Monoclinic In5BP6 from first principles

In5BP6 was modelled from GaP (F-43m) by replacing 16.7% of the Ga by In in an ordered pattern, then replacing In by B, then replacing Ga by In.

The geometry is from PBEsol (our DFT code, 420 eV cutoff) under symmetry constraints. Single-point runs followed with the hybrid HSE06@PBE (GPAW). Values from the machine-learned potential PET-OMat-S follow a separate relaxation.

Computing times, on virtual CPUs of a shared Intel Xeon (Granite Rapids) server
Method | k-points | One run
PBEsol (our DFT code) | 5×5×5 | 3.2 min on 1 CPU
r2SCAN (our DFT code) | 5×5×5 | 2.6 min on 1 CPU
HSE06@PBE (GPAW) | 3×3×3 | not given
PET-OMat-S | n/a | under 1 s on 1 CPU
One run is the wall time to compute the 12-atom cell from scratch, at fixed geometry with those k-points, plus any analysis of its bands, orbitals and charges, which differs between methods.

The formation energy's elemental references include orthorhombic P.

Band gap (eV): PBEsol gives 0.57, HSE06@PBE gives 1.26
Formation energy (eV/atom): PBEsol gives −0.129, PET-OMat-S gives −0.143
Volume per atom (Å³): PBEsol gives 22.44, PET-OMat-S gives 23.28
Bulk modulus (GPa): PBEsol gives 75, PET-OMat-S gives 67
Harmonic-mean electron mass (m_e): PBEsol gives 0.079
Harmonic-mean hole mass (m_e): PBEsol gives 0.18

In PBEsol the gap is direct; the valence edge is mainly P p; the conduction edge is mainly P s and In s.

At 0 K, PBEsol finds no imaginary vibration at the zone centre.

The crystal is monoclinic (Cm). Its primitive cell in extended XYZ format, in Å:
12
Lattice="-5.6565 2.8058 2.832 2.832 2.8058 -5.6565 -2.8272 -5.6144 -2.8272" pbc="T T T"
P -4.47 -1.192 -4.47
P -7.314 -1.583 -1.152
P -1.152 -1.583 -7.314
P -1.173 -1.132 -1.173
P -1.376 1.329 -4.297
P -4.297 1.329 -1.376
B -2.82 -5.576 -2.82
In -2.812 -2.789 -5.682
In -5.682 -2.789 -2.812
In -2.821 -0.041 -2.821
In -5.768 -0.013 0.12
In 0.12 -0.013 -5.768

In has 4 P at 2.47 to 2.62 Å; B has 4 P at 2.03 to 2.07 Å.